Relaxed structures: Fe2CoNi4

The amount of Al in Fe2CoNi4 was varied, by putting it in place of one Ni atom (site 3 of 4) in cells of 28 and 7 atoms. In each cell the atoms and the lattice relaxed.

Al substituting for Ni (site 3 of 4) in Fe2CoNi4 (R3m), 6.25% Al, spin-polarized, relaxed in PBEsol:
{"group": "R3m", "cell": {"a": 4.932, "c": 42.548}, "sites": [["Al", "3a", 0, 0, 0.8572], ["Co", "3a", 0, 0, 0.7141], ["Co", "9b", 0.0002, 0.5001, 0.7139], ["Fe", "3a", 0, 0, 0.2857], ["Fe", "3a", 0, 0, 0.4287], ["Fe", "9b", 0.0005, 0.5002, 0.2856], ["Fe", "9b", 0.167, 0.334, 0.7622], ["Ni", "3a", 0, 0, 0.1431], ["Ni", "3a", 0, 0, 0.5713], ["Ni", "3a", 0, 0, 0], ["Ni", "9b", 0.0034, 0.5017, 0.1425], ["Ni", "9b", 0.1667, 0.3334, 0.1905], ["Ni", "9b", 0.1667, 0.3334, 0.3334], ["Ni", "9b", 0.1683, 0.3366, 0.9052]]}

Al substituting for Ni (site 3 of 4) in Fe2CoNi4 (R3m), 25% Al, spin-polarized, relaxed in PBEsol:
7
Lattice="1.2671 2.1947 0 -1.2671 2.1947 0 0 -1.4631 13.9618" pbc="T T T"
Ni 0 0 0.007
Co 0 2.926 1.993
Fe 0 1.463 3.987
Ni 0 0 5.987
Al 0 2.926 7.977
Ni 0 1.463 9.962
Fe 0 0 11.974
